Computed properties of Ca5Cl2Br8 (P4/n)

This crystal was derived from Sr5Cl2Br8 (P4/n) by replacing Sr by Ca.

We optimised the atoms and lattice with plane-wave PBEsol in our DFT code, keeping the symmetry. We then ran the hybrid HSE06@PBE (GPAW) on the result. For comparison we relaxed it with the machine-learned potential PET-OMAD-S and r2SCAN+rVV10 (our DFT code).

Computing times, on virtual CPUs of a shared Intel Xeon (Granite Rapids) server
Method | k-points | One run
PBEsol (our DFT code) | 2×2×3 | 49 s on 2 CPUs
r2SCAN+rVV10 (our DFT code) | 2×2×3 | 96 s on 2 CPUs
HSE06@PBE (GPAW) | 1×1×2 | not given
PET-OMAD-S | n/a | under 1 s on 1 CPU
One run is the wall time to compute the 30-atom cell from scratch, at fixed geometry with those k-points, plus any analysis of its bands, orbitals and charges, which differs between methods.

The formation energy's elemental references include the Br2 molecule. In PBEsol, the valence edge lies off the points of symmetry and was only roughly located, which at times puts the hole mass 10% or more off.

The crystal is tetragonal, P4/n (No. 85, origin choice 1), with a = 10.927 Å, c = 6.662 Å. Its sites are Cl 2b (0, 0, 1/2), 2a (0, 0, 0); Br 8g (0.0904, 0.2912, 0.102), 8g (0.2884, 0.0949, 0.381); Ca 2c (1/2, 0, 0.147), 8g (0.3466, 0.3565, 0.248).

Property | Method and value
Band gap (eV) | PBEsol gives 4.23, HSE06@PBE gives 5.83, r2SCAN+rVV10 gives 4.82
Formation energy (eV/atom) | PBEsol gives −2.229, PET-OMAD-S gives −2.211, r2SCAN+rVV10 gives −2.549
Volume per atom (Å³) | PBEsol gives 26.51, PET-OMAD-S gives 26.52, r2SCAN+rVV10 gives 26.99
Mean static permittivity | PBEsol gives 12.6
Bulk modulus (GPa) | PBEsol gives 33, PET-OMAD-S gives 32
Harmonic-mean electron mass (m_e) | PBEsol gives 0.968, r2SCAN+rVV10 gives 1.012
Harmonic-mean hole mass (m_e) | PBEsol gives 4.52, r2SCAN+rVV10 gives 2.64
Mean electronic permittivity | PBEsol gives 3.84
Shear modulus (GPa) | PBEsol gives 16, PET-OMAD-S gives 16

In PBEsol the gap is indirect; the valence edge is mainly Br p; the conduction edge is mainly Ca d. In VASP, PBEsol gives a harmonic-mean hole mass of 2.44 m_e.

At 0 K, PBEsol finds no imaginary vibration at the zone centre.